Relaxed structures: FeAl5

In FeAl5, one Al atom in 40 (2-fold site) was replaced by In or Hg. All runs used one cell of 48 atoms, in which the atoms and the lattice relaxed.

FeAl5 (I4/mcm), relaxed in r2SCAN+SOC:
{"group": "I4/mcm", "cell": {"a": 6.238, "c": 9.523}, "sites": [["Al", "4c", 0, 0, 0], ["Al", "16l", 0.1569, 0.3431, 0.3526], ["Fe", "4a", 0, 0, 0.25]]}

FeAl5 (I4/mcm), relaxed in HSE06:
{"group": "I4/mcm", "cell": {"a": 6.23, "c": 9.486}, "sites": [["Al", "4c", 0, 0, 0], ["Al", "16l", 0.1571, 0.3429, 0.3519], ["Fe", "4a", 0, 0, 0.25]]}

FeAl5 (I4/mcm), relaxed in HISS:
{"group": "I4/mcm", "cell": {"a": 6.204, "c": 9.438}, "sites": [["Al", "4c", 0, 0, 0], ["Al", "16l", 0.1571, 0.3429, 0.3515], ["Fe", "4a", 0, 0, 0.25]]}

In substituting for Al (2-fold site) in FeAl5 (I4/mcm), 1 in 40, relaxed in r2SCAN:
{"group": "I4/m", "cell": {"a": 8.842, "c": 19.179}, "sites": [["Al", "2b", 0, 0, 0.5], ["Al", "4c", 0, 0.5, 0], ["Al", "4d", 0, 0.5, 0.25], ["Al", "4e", 0, 0, 0.2521], ["Al", "16i", 0.0898, 0.25, 0.3241], ["Al", "16i", 0.0944, 0.7463, 0.077], ["Al", "16i", 0.0945, 0.7501, 0.4265], ["Al", "16i", 0.0951, 0.2505, 0.1778], ["Fe", "4e", 0, 0, 0.1313], ["Fe", "4e", 0, 0, 0.3756], ["Fe", "8g", 0, 0.5, 0.1243], ["In", "2a", 0, 0, 0]]}

In substituting for Al (2-fold site) in FeAl5 (I4/mcm), 1 in 40, relaxed in PBEsol:
{"group": "I4/m", "cell": {"a": 8.8, "c": 19.265}, "sites": [["Al", "2b", 0, 0, 0.5], ["Al", "4c", 0, 0.5, 0], ["Al", "4d", 0, 0.5, 0.25], ["Al", "4e", 0, 0, 0.2519], ["Al", "16i", 0.089, 0.25, 0.3235], ["Al", "16i", 0.0935, 0.75, 0.427], ["Al", "16i", 0.0941, 0.2504, 0.1782], ["Al", "16i", 0.0942, 0.7462, 0.0763], ["Fe", "4e", 0, 0, 0.1308], ["Fe", "4e", 0, 0, 0.3757], ["Fe", "8g", 0, 0.5, 0.1245], ["In", "2a", 0, 0, 0]]}

In substituting for Al (2-fold site) in FeAl5 (I4/mcm), 1 in 40, relaxed in r2SCAN+SOC:
{"group": "I4/m", "cell": {"a": 8.842, "c": 19.181}, "sites": [["Al", "2b", 0, 0, 0.5], ["Al", "4c", 0, 0.5, 0], ["Al", "4d", 0, 0.5, 0.25], ["Al", "4e", 0, 0, 0.2521], ["Al", "16i", 0.0898, 0.25, 0.3241], ["Al", "16i", 0.0944, 0.7501, 0.4265], ["Al", "16i", 0.0945, 0.7463, 0.077], ["Al", "16i", 0.095, 0.2505, 0.1778], ["Fe", "4e", 0, 0, 0.1312], ["Fe", "4e", 0, 0, 0.3756], ["Fe", "8g", 0, 0.5, 0.1243], ["In", "2a", 0, 0, 0]]}

In substituting for Al (2-fold site) in FeAl5 (I4/mcm), 1 in 40, relaxed in HSE06:
{"group": "I4/m", "cell": {"a": 8.829, "c": 19.114}, "sites": [["Al", "2b", 0, 0, 0.5], ["Al", "4c", 0, 0.5, 0], ["Al", "4d", 0, 0.5, 0.25], ["Al", "4e", 0, 0, 0.2531], ["Al", "16i", 0.0885, 0.2506, 0.3252], ["Al", "16i", 0.0922, 0.7481, 0.0781], ["Al", "16i", 0.0961, 0.7502, 0.4265], ["Al", "16i", 0.0962, 0.2507, 0.1784], ["Fe", "4e", 0, 0, 0.133], ["Fe", "4e", 0, 0, 0.3758], ["Fe", "8g", 0, 0.5, 0.1233], ["In", "2a", 0, 0, 0]]}

In substituting for Al (2-fold site) in FeAl5 (I4/mcm), 1 in 40, relaxed in HISS:
{"group": "I4/m", "cell": {"a": 8.79, "c": 19.029}, "sites": [["Al", "2b", 0, 0, 0.5], ["Al", "4c", 0, 0.5, 0], ["Al", "4d", 0, 0.5, 0.25], ["Al", "4e", 0, 0, 0.2538], ["Al", "16i", 0.0879, 0.2505, 0.326], ["Al", "16i", 0.0908, 0.7489, 0.0787], ["Al", "16i", 0.0969, 0.7499, 0.4266], ["Al", "16i", 0.097, 0.2505, 0.1787], ["Fe", "4e", 0, 0, 0.1337], ["Fe", "4e", 0, 0, 0.3762], ["Fe", "8g", 0, 0.5, 0.1232], ["In", "2a", 0, 0, 0]]}

Hg substituting for Al (2-fold site) in FeAl5 (I4/mcm), 1 in 40, relaxed in r2SCAN:
{"group": "I4/m", "cell": {"a": 8.813, "c": 19.237}, "sites": [["Al", "2b", 0, 0, 0.5], ["Al", "4c", 0, 0.5, 0], ["Al", "4d", 0, 0.5, 0.25], ["Al", "4e", 0, 0, 0.2543], ["Al", "16i", 0.0887, 0.2519, 0.3259], ["Al", "16i", 0.0895, 0.7526, 0.077], ["Al", "16i", 0.0963, 0.2508, 0.1791], ["Al", "16i", 0.0979, 0.7501, 0.4272], ["Fe", "4e", 0, 0, 0.1353], ["Fe", "4e", 0, 0, 0.3761], ["Fe", "8g", 0, 0.5, 0.1232], ["Hg", "2a", 0, 0, 0]]}

Hg substituting for Al (2-fold site) in FeAl5 (I4/mcm), 1 in 40, relaxed in PBEsol:
{"group": "I4/m", "cell": {"a": 8.77, "c": 19.328}, "sites": [["Al", "2b", 0, 0, 0.5], ["Al", "4c", 0, 0.5, 0], ["Al", "4d", 0, 0.5, 0.25], ["Al", "4e", 0, 0, 0.2539], ["Al", "16i", 0.0878, 0.2517, 0.325], ["Al", "16i", 0.0895, 0.752, 0.0762], ["Al", "16i", 0.0951, 0.2507, 0.1796], ["Al", "16i", 0.0966, 0.7501, 0.4277], ["Fe", "4e", 0, 0, 0.1344], ["Fe", "4e", 0, 0, 0.3762], ["Fe", "8g", 0, 0.5, 0.1235], ["Hg", "2a", 0, 0, 0]]}

Hg substituting for Al (2-fold site) in FeAl5 (I4/mcm), 1 in 40, relaxed in r2SCAN+SOC:
{"group": "I4/m", "cell": {"a": 8.81, "c": 19.239}, "sites": [["Al", "2b", 0, 0, 0.5], ["Al", "4c", 0, 0.5, 0], ["Al", "4d", 0, 0.5, 0.25], ["Al", "4e", 0, 0, 0.2542], ["Al", "16i", 0.0888, 0.2519, 0.3258], ["Al", "16i", 0.0894, 0.7528, 0.0768], ["Al", "16i", 0.0961, 0.2507, 0.1791], ["Al", "16i", 0.0978, 0.7501, 0.4272], ["Fe", "4e", 0, 0, 0.1351], ["Fe", "4e", 0, 0, 0.3762], ["Fe", "8g", 0, 0.5, 0.1232], ["Hg", "2a", 0, 0, 0]]}

Hg substituting for Al (2-fold site) in FeAl5 (I4/mcm), 1 in 40, relaxed in HSE06:
{"group": "I4/m", "cell": {"a": 8.801, "c": 19.181}, "sites": [["Al", "2b", 0, 0, 0.5], ["Al", "4c", 0, 0.5, 0], ["Al", "4d", 0, 0.5, 0.25], ["Al", "4e", 0, 0, 0.2556], ["Al", "16i", 0.0869, 0.7545, 0.078], ["Al", "16i", 0.0875, 0.2525, 0.3275], ["Al", "16i", 0.0977, 0.2507, 0.1796], ["Al", "16i", 0.0996, 0.7501, 0.4276], ["Fe", "4e", 0, 0, 0.1372], ["Fe", "4e", 0, 0, 0.3764], ["Fe", "8g", 0, 0.5, 0.1224], ["Hg", "2a", 0, 0, 0]]}

Hg substituting for Al (2-fold site) in FeAl5 (I4/mcm), 1 in 40, relaxed in HISS:
{"group": "I4/m", "cell": {"a": 8.761, "c": 19.106}, "sites": [["Al", "2b", 0, 0, 0.5], ["Al", "4c", 0, 0.5, 0], ["Al", "4d", 0, 0.5, 0.25], ["Al", "4e", 0, 0, 0.2563], ["Al", "16i", 0.0855, 0.7553, 0.0785], ["Al", "16i", 0.0869, 0.2525, 0.3284], ["Al", "16i", 0.0984, 0.2504, 0.1799], ["Al", "16i", 0.1003, 0.7498, 0.4278], ["Fe", "4e", 0, 0, 0.1379], ["Fe", "4e", 0, 0, 0.3768], ["Fe", "8g", 0, 0.5, 0.1224], ["Hg", "2a", 0, 0, 0]]}
